Sr5S4Te (I4/m)

Sr5S4Te was derived from Sr5Se4Te (I4/m) by replacing Se by S.

Method
Structure relaxed by r2SCAN in our DFT code. Also run on that structure: the hybrid HSE06 (VASP). Relaxed separately: PBEsol (our DFT code) and the machine-learned potential PET-MAD-S 1.6.

Computing times, on virtual CPUs of a shared AMD EPYC server
Method | k-points | One run
r2SCAN (our DFT code) | 5×5×5 | 57 s on 1 CPU
PBEsol (our DFT code) | 5×5×5 | 34 s on 1 CPU
HSE06 (VASP) | 3×3×3 | not given
DD-r2SCANH (our DFT code) | 3×3×3 | 57 s on 2 CPUs
PET-MAD-S 1.6 | n/a | under 1 s on 1 CPU
One run is the wall time to compute the 10-atom cell from scratch, at fixed geometry with those k-points, plus any analysis of its bands, orbitals and charges, which differs between methods. One run of DD-r2SCANH (our DFT code) leaves out the run for its permittivity.

Spin-orbit coupling is left out of the properties listed below, though the crystal holds Te. The formation energy's elemental references include the S8 molecule.

Properties
Property | Method and value
Band gap (eV) | r2SCAN gives 2.67, HSE06 gives 3.13, PBEsol gives 2.05
Formation energy (eV/atom) | r2SCAN gives −2.354, PBEsol gives −2.076, PET-MAD-S 1.6 gives −2.386
Volume per atom (Å³) | r2SCAN gives 29.62, PBEsol gives 28.50, PET-MAD-S 1.6 gives 29.49
Mean static permittivity | r2SCAN gives 11.8, PBEsol gives 12.9
Bulk modulus (GPa) | PET-MAD-S 1.6 gives 48
Harmonic-mean hole mass (m_e) | r2SCAN gives 0.55, PBEsol gives 0.48
Mean electronic permittivity | r2SCAN gives 4.51, PBEsol gives 5.16

In r2SCAN the gap is indirect; the valence edge is mainly S p and Te p; the conduction edge is mainly Sr d.

Stability
At 0 K, r2SCAN finds no imaginary vibration at the zone centre.

Structure
The crystal is tetragonal, I4/m (No. 87), with a = 9.762 Å, c = 6.217 Å. Its sites are S 8h (0.302, 0.103, 0); Sr 2a (0, 0, 0), 8h (0.186, 0.392, 0); Te 2b (0, 0, 1/2).